Computed properties of PdZn5 (P-62m)

The starting structure is a calculated one from the Alexandria database (agm002384875).

The DFT code relaxed the cell in r2SCAN, with the DFT code's soft PAW datasets, plane waves to 500 eV, Gaussian smearing of 0.1 eV. A copy was also relaxed with the hybrid HSE06.

Computing times, on virtual CPUs of a shared AMD EPYC server
Method | k-points | One run
r2SCAN | 10×10×9 | 55 s on 1 CPU
r2SCAN+D3(BJ)-ATM | 10×10×9 | 33 s on 1 CPU
HSE03 | 8×8×7 | 57 s on 4 CPUs
HSE06 | 8×8×7 | 58 s on 4 CPUs
One run is the wall time to compute the 6-atom cell from scratch, at fixed geometry with those k-points, plus any analysis of its bands, orbitals and charges, which differs between methods.

The plasma energy is the unscreened one, from the bands' slopes on the Fermi surface, which was sampled on a fine grid of its own, and not on the k-mesh. It is not the plasmon's energy, which is shifted by transitions between bands. Among metals that have been measured, Drude fits to optical data mostly come within 10% of such values for simple and noble metals. They are up to about 40% lower for transition metals and their compounds, and lower still for strongly correlated ones. The mean over directions is a root mean square. The resistivity is only the part that phonons cause in a perfect, ordered crystal, by the Boltzmann equation with harmonic phonons and no thermal expansion. In tests, half of 74 compounds measured 1.1 to 2 times r2SCAN's value, or 1.2 to 2.1 times PBEsol's, in part from their defects. A quarter measured more, carbides often several times as much, and a few about a third less than was computed. The mean over directions is the inverse of the mean conductivity, and is near a polycrystal's value. HSE06 tends to make a metal's bands too wide and its moments too large, so a GGA is often nearer to measurement.

{"space_group": "P-62m (No. 189)", "abc_angstrom": [4.737, 4.737, 4.298], "angles": [90, 90, 120], "sites": [["Zn", "2c", 0.3333, 0.6667, 0], ["Zn", "3g", 0, 0.3345, 0.5], ["Pd", "1a", 0, 0, 0]]}

At 0 K, r2SCAN finds no imaginary vibration in a supercell of 162 atoms.

Property | Method and value
Formation energy (eV/atom) | r2SCAN gives −0.249, HSE06 gives −0.299
Volume per atom (Å³) | r2SCAN gives 13.92, HSE06 gives 14.43
Resistivity from phonons at 300 K (mean over directions), in μΩ cm | r2SCAN gives 6.62
Drude plasma energy (mean over directions), in eV | r2SCAN gives 7.96

It has no band gap in r2SCAN. It has none in HSE03 or HSE06 either.